Relaxed structures: Co8Ge5Si3

Shear strain was applied to Co8Ge5Si3 between [0001] and [1-100]. The strain is the decrease of the right angle between them, in hundredths of a radian. Indices refer to the conventional cell of the ordered crystal (R3). On the cubic axes of the simpler crystal in which Si and Ge aren't told apart, [0001] is of the type <111> and [1-100] is of the type <211>. Only the atoms relaxed in the strained cells.

Co8Ge5Si3 (R3), +2.25% shear strain between [0001] and [1-100], relaxed in PBE (GPAW):
16
Lattice="-5.3152 -1.9193 3.2211 -5.2525 3.6599 0 -5.3152 -1.9193 -3.2211" pbc="T T T"
Co -8.292 -0.586 -2.319
Co -11.007 -0.021 -1.596
Si -7.505 1.519 -1.633
Ge -4.888 -1.323 -1.031
Si -7.543 -2.31 -0.577
Ge -4.846 1.476 -0.587
Co -14.681 -0.163 0.003
Ge -9.204 -0.111 -0.004
Co -6.87 -0.078 0.009
Ge -1.255 -0.018 -0.005
Co -11.021 -1.551 0.706
Co -8.257 2.171 0.726
Co -10.995 1.206 0.883
Co -8.311 -1.859 1.589
Ge -4.882 -0.32 1.618
Si -7.507 0.539 2.219

Co8Ge5Si3 (R3), +4.5% shear strain between [0001] and [1-100], relaxed in PBE (GPAW):
16
Lattice="-5.3362 -1.9789 3.2211 -5.2106 3.6003 0 -5.3362 -1.9789 -3.2211" pbc="T T T"
Co -8.296 -0.676 -2.317
Co -11.005 -0.143 -1.6
Si -7.493 1.429 -1.624
Ge -4.905 -1.376 -1.027
Si -7.568 -2.395 -0.581
Ge -4.82 1.422 -0.59
Co -14.681 -0.325 0.008
Ge -9.204 -0.223 -0.008
Co -6.872 -0.157 0.018
Ge -1.255 -0.036 -0.01
Co -11.034 -1.671 0.703
Co -8.227 2.084 0.721
Co -10.982 1.083 0.881
Co -8.334 -1.957 1.586
Ge -4.893 -0.381 1.619
Si -7.496 0.463 2.224

Co8Ge5Si3 (R3), +6.75% shear strain between [0001] and [1-100], relaxed in PBE (GPAW):
16
Lattice="-5.3571 -2.0384 3.2211 -5.1688 3.5407 0 -5.3571 -2.0384 -3.2211" pbc="T T T"
Co -8.3 -0.766 -2.315
Co -11.002 -0.265 -1.604
Si -7.481 1.337 -1.616
Ge -4.921 -1.43 -1.024
Si -7.592 -2.48 -0.585
Ge -4.794 1.368 -0.593
Co -14.683 -0.488 0.012
Ge -9.205 -0.336 -0.014
Co -6.874 -0.235 0.028
Ge -1.254 -0.054 -0.017
Co -11.047 -1.79 0.701
Co -8.196 1.998 0.717
Co -10.968 0.96 0.879
Co -8.357 -2.055 1.582
Ge -4.905 -0.442 1.62
Si -7.485 0.387 2.229
